Relaxed structures: Au6AgSn

One point defect at a time was put into Au6AgSn: Au vacancy (site 2 of 2); H interstitial. The perfect cell has 24 atoms. Its lattice was held, and the atoms relaxed.

Au6AgSn (P-6m2), relaxed in r2SCAN:
{"group": "P-6m2", "cell": {"a": 5.872, "c": 4.857}, "sites": [["Ag", "1a", 0, 0, 0], ["Au", "3j", 0.5016, 0.0031, 0], ["Au", "3k", 0.3312, 0.1656, 0.5], ["Sn", "1d", "1/3", "2/3", 0.5]]}

Au6AgSn (P-6m2), relaxed in PBEsol:
{"group": "P-6m2", "cell": {"a": 5.815, "c": 4.806}, "sites": [["Ag", "1a", 0, 0, 0], ["Au", "3j", 0.5017, 0.0033, 0], ["Au", "3k", 0.3314, 0.1657, 0.5], ["Sn", "1d", "1/3", "2/3", 0.5]]}

A neutral Au vacancy (site 2 of 2) in Au6AgSn (P-6m2), 24-atom cell, relaxed in r2SCAN:
23
Lattice="5.8723 0 4.8573 -2.9362 5.0856 4.8573 -2.9362 -5.0856 4.8573" pbc="T T T"
Au -1.462 -2.583 4.843
Au 2.956 0.052 4.762
Au -1.486 2.521 4.82
Au -2.926 0.026 4.895
Ag 0.003 -0.002 4.857
Au 1.433 -2.586 4.952
Au -1.498 -4.208 7.289
Sn 2.832 -1.862 7.314
Sn -2.952 -1.686 7.286
Au -0.041 -1.684 7.283
Au 4.337 0.676 7.257
Au 1.487 0.814 7.284
Au -1.353 0.991 7.315
Au -2.898 3.391 7.288
Au 2.94 3.401 7.303
Sn 0.093 3.564 7.258
Au 1.458 -2.564 9.707
Au -1.43 -2.527 9.729
Au -2.923 0.02 9.723
Au 1.445 2.556 9.715
Ag -0.004 0.013 9.759
Au 1.461 0.839 12.126
Ag -0.013 -0.003 14.528

A neutral Au vacancy (site 2 of 2) in Au6AgSn (P-6m2), 24-atom cell, relaxed in PBEsol:
23
Lattice="5.8147 0 4.8059 -2.9074 5.0357 4.8059 -2.9074 -5.0357 4.8059" pbc="T T T"
Au -1.447 -2.548 4.797
Au -2.902 0.014 4.82
Ag -0.001 0 4.806
Au 2.918 0.032 4.759
Au -1.464 2.506 4.791
Au 1.431 -2.543 4.853
Au -1.465 -4.177 7.217
Sn 2.811 -1.834 7.226
Sn -2.916 -1.673 7.209
Au -0.023 -1.678 7.2
Au 4.313 0.722 7.192
Au 1.459 0.826 7.209
Au -1.376 0.939 7.226
Au -2.893 3.359 7.209
Sn 0.087 3.519 7.192
Au 1.431 -2.551 9.6
Au -1.424 -2.508 9.621
Au -2.89 0.036 9.624
Ag -0.004 0.007 9.645
Au 1.453 2.518 9.612
Au 0.006 -1.66 12.031
Au 1.441 0.825 11.999
Ag -0.008 0 14.385

A neutral H interstitial in Au6AgSn (P-6m2), 24-atom cell, relaxed in r2SCAN:
25
Lattice="5.8723 0 4.8573 -2.9362 5.0856 4.8573 -2.9362 -5.0856 4.8573" pbc="T T T"
Ag 0.01 -0.006 0.035
Au 0.003 -1.688 2.446
Au -1.46 0.846 2.426
Au 1.439 0.845 2.487
Au -1.345 -2.706 4.906
Au 1.473 -2.548 4.921
H -1.674 -0.967 4.904
Ag 0.042 0.024 4.906
Au 2.944 0.055 4.876
Au -1.47 2.549 4.89
Au 1.52 2.522 4.935
Sn 2.927 -1.694 7.269
Au -4.413 0.842 7.334
Au 1.451 0.824 7.324
Sn -0.014 3.382 7.334
Au 2.939 3.403 7.315
Au 1.481 -4.242 7.354
Sn -2.94 -1.704 7.399
Au 0.003 -1.688 7.386
Au -1.46 0.847 7.365
Au 1.446 2.606 9.73
Au 1.537 -2.503 9.763
Au -2.892 -0.051 9.796
Ag 0 0.011 9.776
Au 2.856 0.188 9.763

A neutral H interstitial in Au6AgSn (P-6m2), 24-atom cell, relaxed in PBEsol:
25
Lattice="5.8147 0 4.8059 -2.9074 5.0357 4.8059 -2.9074 -5.0357 4.8059" pbc="T T T"
Ag 0.009 -0.016 0.041
Au -0.002 -1.677 2.43
Au -1.443 0.839 2.418
Au 1.434 0.829 2.46
Au 2.926 0.061 4.838
Au -1.458 2.512 4.845
Au -1.354 -2.683 4.855
Au 1.447 -2.518 4.863
H -1.607 -0.928 4.855
Ag 0.052 0.03 4.854
Au 1.516 2.504 4.869
Sn 2.898 -1.676 7.216
Au 1.435 0.828 7.247
Au 2.907 3.365 7.244
Au 1.461 -4.201 7.269
Sn -2.91 -1.688 7.298
Au 0.005 -1.669 7.289
Au -4.38 0.828 7.257
Au -1.453 0.837 7.278
Sn -0.013 3.35 7.257
Au 1.429 2.582 9.639
Au 1.517 -2.481 9.66
Au -2.865 -0.053 9.68
Ag -0.009 0.016 9.666
Au 2.815 0.169 9.658
